Relaxed structures: SnSiO4

Hydrostatic pressure was applied to SnSiO4. The atoms and the lattice relaxed at each pressure.

SnSiO4 (P21), at 2.5 GPa, relaxed in PBEsol (VASP):
{"group": "P2_1", "cell": {"a": 4.113, "b": 4.119, "c": 8.531, "beta": 91.04}, "sites": [["O", "2a", 0.0052, 0.2258, 0.5924], ["O", "2a", 0.01, 0.2665, 0.1234], ["O", "2a", 0.4919, 0.2412, 0.2916], ["O", "2a", 0.4997, 0.7146, 0.0768], ["Si", "2a", 0.3998, 0.3336, 0.1008], ["Sn", "2a", 0.0231, 0.7183, 0.6459]]}

SnSiO4 (P21), at 5 GPa, relaxed in PBEsol (VASP):
{"group": "P2_1", "cell": {"a": 4.043, "b": 4.054, "c": 8.563, "beta": 91.1}, "sites": [["O", "2a", 0.0042, 0.2225, 0.5921], ["O", "2a", 0.005, 0.2644, 0.123], ["O", "2a", 0.4898, 0.2423, 0.2923], ["O", "2a", 0.4992, 0.2223, 0.921], ["Si", "2a", 0.4023, 0.3322, 0.1007], ["Sn", "2a", 0.0205, 0.7162, 0.6461]]}

SnSiO4 (P21), at 7.5 GPa, relaxed in PBEsol (VASP) (doubtful):
{"group": "P2_1", "cell": {"a": 3.956, "b": 3.962, "c": 8.693, "beta": 91.03}, "sites": [["O", "2a", 0.0015, 0.2611, 0.1244], ["O", "2a", 0.0018, 0.2217, 0.59], ["O", "2a", 0.4904, 0.2452, 0.2925], ["O", "2a", 0.4993, 0.2308, 0.9197], ["Si", "2a", 0.4112, 0.3245, 0.1013], ["Sn", "2a", 0.0159, 0.7167, 0.6463]]}
